Relaxed structures: CsBC4N4

One point defect at a time was put into CsBC4N4: N-on-B antisite; N-on-C antisite; Cs vacancy. The perfect cell has 40 atoms. Its lattice was held, and the atoms relaxed.

CsBC4N4 (I41/a), relaxed in r2SCAN:
{"group": "I4_1/a", "origin": 2, "cell": {"a": 7.35, "c": 15.2}, "sites": [["B", "4b", 0, 0.25, 0.625], ["C", "16f", 0.1082, 0.3908, 0.6843], ["Cs", "4a", 0, 0.25, 0.125], ["N", "16f", 0.1887, 0.4944, 0.7259]]}

CsBC4N4 (I41/a), relaxed in PBEsol:
{"group": "I4_1/a", "origin": 2, "cell": {"a": 7.321, "c": 15.175}, "sites": [["B", "4b", 0, 0.25, 0.625], ["C", "16f", 0.1056, 0.3933, 0.6841], ["Cs", "4a", 0, 0.25, 0.125], ["N", "16f", 0.1847, 0.0003, 0.2743]]}

CsBC4N4 (started in I41/a), relaxed in r2SCAN+D4:
{"group": "C2/c", "cell": {"a": 10.335, "b": 14.993, "c": 7.308, "beta": 135.0}, "sites": [["B", "4e", 0, 0.125, 0.25], ["C", "8f", 0.1105, 0.1851, 0.5006], ["C", "8f", 0.1401, 0.0649, 0.2795], ["Cs", "4e", 0, 0.3751, 0.75], ["N", "8f", 0.1929, 0.2273, 0.6861], ["N", "8f", 0.243, 0.0227, 0.3]]}

A neutral N-on-B antisite in CsBC4N4 (I41/a), 40-atom cell, relaxed in r2SCAN:
{"group": "C2", "cell": {"a": 10.394, "b": 15.2, "c": 10.394, "beta": 90.0}, "sites": [["B", "2a", 0, 0, 0], ["B", "4c", 0.2497, 0.2482, 0.7534], ["C", "4c", 0.0071, 0.5951, 0.6122], ["C", "4c", 0.0158, 0.0589, 0.1248], ["C", "4c", 0.0653, 0.3873, 0.4901], ["C", "4c", 0.1242, 0.9403, 0.9844], ["C", "4c", 0.1247, 0.3063, 0.7756], ["C", "4c", 0.1277, 0.8089, 0.2655], ["C", "4c", 0.2286, 0.1923, 0.6263], ["C", "4c", 0.2337, 0.687, 0.1246], ["Cs", "2a", 0, 0.5055, 0], ["Cs", "2b", 0, 0.0026, 0.5], ["Cs", "4c", 0.2447, 0.745, 0.7607], ["N", "2b", 0, 0.5596, 0.5], ["N", "4c", 0.0134, 0.6174, 0.7201], ["N", "4c", 0.027, 0.0999, 0.2176], ["N", "4c", 0.0313, 0.3463, 0.7898], ["N", "4c", 0.0386, 0.8529, 0.2818], ["N", "4c", 0.1751, 0.3824, 0.474], ["N", "4c", 0.2109, 0.1554, 0.5309], ["N", "4c", 0.2156, 0.8979, 0.9734], ["N", "4c", 0.2273, 0.6446, 0.0328]]}

A neutral N-on-B antisite in CsBC4N4 (I41/a), 40-atom cell, relaxed in PBEsol:
{"group": "C2", "cell": {"a": 10.354, "b": 15.175, "c": 10.354, "beta": 90.0}, "sites": [["B", "2a", 0, 0.9998, 0], ["B", "4c", 0.2488, 0.7482, 0.2473], ["C", "4c", 0.0087, 0.5937, 0.6131], ["C", "4c", 0.0183, 0.0586, 0.1247], ["C", "4c", 0.0654, 0.3902, 0.4884], ["C", "4c", 0.1241, 0.9404, 0.9816], ["C", "4c", 0.1261, 0.3062, 0.7758], ["C", "4c", 0.1265, 0.809, 0.2688], ["C", "4c", 0.2289, 0.1916, 0.6264], ["C", "4c", 0.2301, 0.6879, 0.1246], ["Cs", "2a", 0, 0.5051, 0], ["Cs", "2b", 0, 0.0044, 0.5], ["Cs", "4c", 0.2448, 0.7443, 0.7601], ["N", "2b", 0, 0.5586, 0.5], ["N", "4c", 0.0168, 0.6165, 0.7219], ["N", "4c", 0.0316, 0.0995, 0.2186], ["N", "4c", 0.0319, 0.3463, 0.7914], ["N", "4c", 0.037, 0.8533, 0.2877], ["N", "4c", 0.1757, 0.3828, 0.4693], ["N", "4c", 0.21, 0.1537, 0.5308], ["N", "4c", 0.2163, 0.8979, 0.968], ["N", "4c", 0.2218, 0.646, 0.0311]]}

A neutral N-on-B antisite in CsBC4N4 (I41/a), 40-atom cell, relaxed in r2SCAN+D4:
{"group": "C2", "cell": {"a": 10.335, "b": 14.993, "c": 10.335, "beta": 90.0}, "sites": [["B", "2a", 0, 0.0002, 0], ["B", "4c", 0.2488, 0.248, 0.7546], ["C", "4c", 0.0058, 0.5954, 0.6131], ["C", "4c", 0.0147, 0.0599, 0.1256], ["C", "4c", 0.0658, 0.3874, 0.4909], ["C", "4c", 0.1231, 0.307, 0.7756], ["C", "4c", 0.125, 0.9398, 0.9855], ["C", "4c", 0.1276, 0.8093, 0.2633], ["C", "4c", 0.2288, 0.1913, 0.6266], ["C", "4c", 0.2358, 0.6861, 0.1226], ["Cs", "2a", 0, 0.5058, 0], ["Cs", "2b", 0, 0.0012, 0.5], ["Cs", "4c", 0.2446, 0.7456, 0.7594], ["N", "2b", 0, 0.5599, 0.5], ["N", "4c", 0.0108, 0.6177, 0.7218], ["N", "4c", 0.0251, 0.1013, 0.2191], ["N", "4c", 0.0291, 0.3475, 0.7886], ["N", "4c", 0.0377, 0.8537, 0.2789], ["N", "4c", 0.1765, 0.3826, 0.4762], ["N", "4c", 0.2121, 0.1541, 0.5304], ["N", "4c", 0.2169, 0.8967, 0.9757], ["N", "4c", 0.2304, 0.6433, 0.0301]]}

A neutral Cs vacancy in CsBC4N4 (I41/a), 40-atom cell, spin-polarized, relaxed in r2SCAN:
{"group": "C2", "cell": {"a": 10.394, "b": 15.2, "c": 10.394, "beta": 90.0}, "sites": [["B", "2a", 0, 0.0013, 0], ["B", "2b", 0, 0.4984, 0.5], ["B", "4c", 0.2482, 0.7504, 0.246], ["C", "4c", 0.0118, 0.5572, 0.625], ["C", "4c", 0.0123, 0.064, 0.1215], ["C", "4c", 0.1218, 0.4359, 0.4905], ["C", "4c", 0.1245, 0.9423, 0.9849], ["C", "4c", 0.1248, 0.8115, 0.2508], ["C", "4c", 0.1253, 0.3079, 0.7661], ["C", "4c", 0.2358, 0.6894, 0.1226], ["C", "4c", 0.248, 0.1923, 0.6278], ["Cs", "2a", 0, 0.4984, 0], ["Cs", "4c", 0.2471, 0.75, 0.7442], ["N", "4c", 0.0209, 0.1122, 0.2071], ["N", "4c", 0.0213, 0.5985, 0.7179], ["N", "4c", 0.0313, 0.8528, 0.2516], ["N", "4c", 0.0327, 0.3493, 0.7768], ["N", "4c", 0.2081, 0.3882, 0.4842], ["N", "4c", 0.2168, 0.9005, 0.9738], ["N", "4c", 0.2243, 0.647, 0.0311], ["N", "4c", 0.249, 0.1517, 0.5336]]}

A neutral Cs vacancy in CsBC4N4 (I41/a), 40-atom cell, spin-polarized, relaxed in PBEsol:
{"group": "C2", "cell": {"a": 10.354, "b": 15.175, "c": 10.354, "beta": 90.0}, "sites": [["B", "2a", 0, 0.0027, 0], ["B", "2b", 0, 0.4979, 0.5], ["B", "4c", 0.247, 0.7499, 0.2458], ["C", "4c", 0.0144, 0.5563, 0.6251], ["C", "4c", 0.0157, 0.0656, 0.1209], ["C", "4c", 0.1212, 0.4349, 0.4875], ["C", "4c", 0.1232, 0.8109, 0.2482], ["C", "4c", 0.1244, 0.944, 0.9817], ["C", "4c", 0.1264, 0.307, 0.7686], ["C", "4c", 0.2338, 0.6877, 0.1239], ["C", "4c", 0.2491, 0.1941, 0.6257], ["Cs", "2a", 0, 0.4974, 0], ["Cs", "4c", 0.2461, 0.7501, 0.7463], ["N", "4c", 0.0257, 0.5973, 0.7194], ["N", "4c", 0.0272, 0.1144, 0.2068], ["N", "4c", 0.0281, 0.8516, 0.2475], ["N", "4c", 0.0326, 0.3483, 0.7813], ["N", "4c", 0.2076, 0.3864, 0.4783], ["N", "4c", 0.218, 0.9025, 0.9686], ["N", "4c", 0.2209, 0.6446, 0.0319], ["N", "4c", 0.25, 0.1554, 0.5287]]}

A neutral Cs vacancy in CsBC4N4 (I41/a), 40-atom cell, spin-polarized, relaxed in r2SCAN+D4:
{"group": "C2", "cell": {"a": 10.335, "b": 14.993, "c": 10.335, "beta": 90.0}, "sites": [["B", "2a", 0, 0.0017, 0], ["B", "2b", 0, 0.4982, 0.5], ["B", "4c", 0.2496, 0.7503, 0.2462], ["C", "4c", 0.01, 0.5581, 0.6256], ["C", "4c", 0.0117, 0.0645, 0.1228], ["C", "4c", 0.1232, 0.4356, 0.492], ["C", "4c", 0.1237, 0.3091, 0.7651], ["C", "4c", 0.1251, 0.8117, 0.2529], ["C", "4c", 0.1252, 0.9416, 0.9863], ["C", "4c", 0.2376, 0.6895, 0.1211], ["C", "4c", 0.2457, 0.1903, 0.628], ["Cs", "2a", 0, 0.4991, 0], ["Cs", "4c", 0.2469, 0.7501, 0.7421], ["N", "4c", 0.0182, 0.6002, 0.7189], ["N", "4c", 0.0197, 0.1127, 0.2096], ["N", "4c", 0.0308, 0.3514, 0.7748], ["N", "4c", 0.0309, 0.8534, 0.2547], ["N", "4c", 0.2109, 0.3879, 0.4871], ["N", "4c", 0.2178, 0.899, 0.976], ["N", "4c", 0.2265, 0.6471, 0.0285], ["N", "4c", 0.2462, 0.1482, 0.5342]]}
